Relaxed structures: Ir2P

In Ir2P, every Ir atom was replaced by Co, Ru or Pt. Each began in the structure of Ir2P, and the atoms and the lattice relaxed within its symmetry.

Ir2P (Fm-3m), relaxed in LDA (SIESTA):
{"group": "Fm-3m", "cell": {"a": 5.507}, "sites": [["Ir", "8c", 0.25, 0.25, 0.25], ["P", "4a", 0, 0, 0]]}

Ru2P (Fm-3m), relaxed in LDA (SIESTA):
{"group": "Fm-3m", "cell": {"a": 5.468}, "sites": [["P", "4a", 0, 0, 0], ["Ru", "8c", 0.25, 0.25, 0.25]]}

Pt2P (Fm-3m), unstable to distortion according to a learned potential, relaxed in r2SCAN (VASP):
{"group": "Fm-3m", "cell": {"a": 5.721}, "sites": [["P", "4a", 0, 0, 0], ["Pt", "8c", 0.25, 0.25, 0.25]]}

Pt2P (Fm-3m), unstable to distortion according to a learned potential, relaxed in LDA (SIESTA):
{"group": "Fm-3m", "cell": {"a": 5.664}, "sites": [["P", "4a", 0, 0, 0], ["Pt", "8c", 0.25, 0.25, 0.25]]}

Co2P (Fm-3m), held on the lattice of Ir2P, spin-polarized, relaxed in PBEsol (VASP):
{"group": "Fm-3m", "cell": {"a": 5.54}, "sites": [["Co", "8c", 0.25, 0.25, 0.25], ["P", "4a", 0, 0, 0]]}

Co2P (Fm-3m), held on the lattice of Ir2P, spin-polarized, relaxed in LDA (SIESTA):
{"group": "Fm-3m", "cell": {"a": 5.507}, "sites": [["Co", "8c", 0.25, 0.25, 0.25], ["P", "4a", 0, 0, 0]]}
